Relaxed structures: Ta3Ga2

In Ta3Ga2, one Ga atom in 12 was replaced by Al or Pb. All runs used one cell of 30 atoms, in which the atoms and the lattice relaxed.

Ta3Ga2 (P4/mbm), relaxed in r2SCAN (VASP):
{"group": "P4/mbm", "cell": {"a": 6.859, "c": 3.499}, "sites": [["Ga", "4g", 0.1257, 0.3743, 0], ["Ta", "2a", 0, 0, 0], ["Ta", "4h", 0.1754, 0.6754, 0.5]]}

Al substituting for Ga in Ta3Ga2 (P4/mbm), 1 in 12, relaxed in PBE (GPAW):
{"group": "Amm2", "cell": {"a": 10.552, "b": 9.797, "c": 9.799}, "sites": [["Al", "2a", 0, 0, 0.8745], ["Ga", "2a", 0, 0, 0.1264], ["Ga", "4c", 0.3325, 0, 0.8732], ["Ga", "4c", 0.3335, 0, 0.1264], ["Ga", "4d", 0, 0.1265, 0.4997], ["Ga", "8f", 0.3335, 0.1266, 0.5003], ["Ta", "2b", 0.5, 0, 0.3249], ["Ta", "2b", 0.5, 0, 0.6754], ["Ta", "4c", 0.1663, 0, 0.6747], ["Ta", "4c", 0.1669, 0, 0.3251], ["Ta", "4d", 0, 0.2495, 0.7501], ["Ta", "4e", 0.5, 0.1746, 0.9995], ["Ta", "8f", 0.1666, 0.1751, 0.9999], ["Ta", "8f", 0.3336, 0.2497, 0.2501]]}

Pb substituting for Ga in Ta3Ga2 (P4/mbm), 1 in 12, relaxed in PBE (GPAW):
{"group": "Amm2", "cell": {"a": 10.617, "b": 9.863, "c": 9.858}, "sites": [["Ga", "2a", 0, 0, 0.1356], ["Ga", "4c", 0.3287, 0, 0.8734], ["Ga", "4c", 0.3328, 0, 0.1271], ["Ga", "4d", 0, 0.1268, 0.4986], ["Ga", "8f", 0.3403, 0.1272, 0.4975], ["Pb", "2a", 0, 0, 0.8703], ["Ta", "2b", 0.5, 0, 0.3208], ["Ta", "2b", 0.5, 0, 0.6796], ["Ta", "4c", 0.1694, 0, 0.3285], ["Ta", "4c", 0.174, 0, 0.6626], ["Ta", "4d", 0, 0.2438, 0.2467], ["Ta", "4e", 0.5, 0.1698, 0.9974], ["Ta", "8f", 0.1702, 0.1807, 0.01], ["Ta", "8f", 0.3344, 0.2491, 0.7488]]}

Pb substituting for Ga in Ta3Ga2 (P4/mbm), 1 in 12, relaxed in r2SCAN (VASP):
{"group": "Amm2", "cell": {"a": 10.564, "b": 9.771, "c": 9.764}, "sites": [["Ga", "2a", 0, 0, 0.1352], ["Ga", "4c", 0.3289, 0, 0.8743], ["Ga", "4c", 0.3334, 0, 0.1261], ["Ga", "4d", 0, 0.126, 0.4989], ["Ga", "8f", 0.3402, 0.1262, 0.4976], ["Pb", "2a", 0, 0, 0.8708], ["Ta", "2b", 0.5, 0, 0.3206], ["Ta", "2b", 0.5, 0, 0.6798], ["Ta", "4c", 0.1694, 0, 0.3279], ["Ta", "4c", 0.1743, 0, 0.663], ["Ta", "4d", 0, 0.2433, 0.2469], ["Ta", "4e", 0.5, 0.1709, 0.9974], ["Ta", "8f", 0.1705, 0.1813, 0.0096], ["Ta", "8f", 0.3345, 0.2492, 0.7489]]}
